Ba2TlO3Br (P4/nmm)

This crystal was built from Ba2InO3Br (P4/nmm) by replacing In by Tl.

How was it computed?
The geometry is from r2SCAN (our DFT code, 500 eV cutoff) under symmetry constraints. Single-point runs followed with G0W0@PBE (VASP). Values from PBEsol (our DFT code) follow a separate relaxation.

Computing times, on virtual CPUs of a shared AMD EPYC server
Method | k-points | One run
r2SCAN (our DFT code) | 6×6×2 | 65 s on 1 CPU
PBEsol (our DFT code) | 6×6×2 | 33 s on 1 CPU
r2SCAN+D3(BJ) (our DFT code) | 6×6×2 | 45 s on 1 CPU
DD-r2SCANH (our DFT code) | 3×3×1 | 53 s on 1 CPU
HSE06 (our DFT code) | 4×4×1 | 62 s on 1 CPU
G0W0@PBE (VASP) | 4×4×1 | not given
evGW0@r2SCAN (VASP) | 4×4×1 | not given
One run is the wall time to compute the 14-atom cell from scratch, at fixed geometry with those k-points, plus any analysis of its bands, orbitals and charges, which differs between methods. One run of DD-r2SCANH (our DFT code) leaves out the run for its permittivity. Semilocal runs correct the energies, forces and stresses of HSE06 (our DFT code) for a coarse k-mesh, and a single run's time leaves them out.

The G0W0@PBE gap is rough, as its basis and k-mesh aren't fully converged. Spin-orbit coupling is left out of the properties listed below, though the crystal holds Tl. The formation energy's elemental references include the Br2 molecule.

Where are the atoms?
Tetragonal, P4/nmm (No. 129, origin choice 1), with a = 4.375 Å, c = 15.485 Å
O 2c (0, 1/2, 0.0668), 4f (0, 0, 0.2323)
Br 2c (0, 1/2, 0.4244)
Tl 2c (0, 1/2, 0.2074)
Ba 2c (1/2, 0, 0.0935), 2c (1/2, 0, 0.3415)

Tl has 5 O at 2.18 to 2.22 Å.

What does the calculation predict?
Property | Method and value
Band gap (eV) | r2SCAN gives 0.42, G0W0@PBE gives 0.78, PBEsol gives 0.19
Formation energy (eV/atom) | r2SCAN gives −2.147, PBEsol gives −1.990
Volume per atom (Å³) | r2SCAN gives 21.17, PBEsol gives 20.56
Harmonic-mean electron mass (m_e) | r2SCAN gives 0.290
Harmonic-mean hole mass (m_e) | r2SCAN gives 0.76
Mean electronic permittivity | r2SCAN gives 4.71

In r2SCAN the gap is indirect; the valence edge is mainly O p; the conduction edge is mainly Tl s and O p. The self-consistent evGW0@r2SCAN in the program VASP gives a band gap of 1.02 eV. The hybrid DD-r2SCANH in our DFT code disagrees on the band gap, giving 1.70 eV.

What is known of its stability?
At 0 K, r2SCAN finds it unstable, with imaginary vibration at the zone centre (down to 34i cm⁻¹).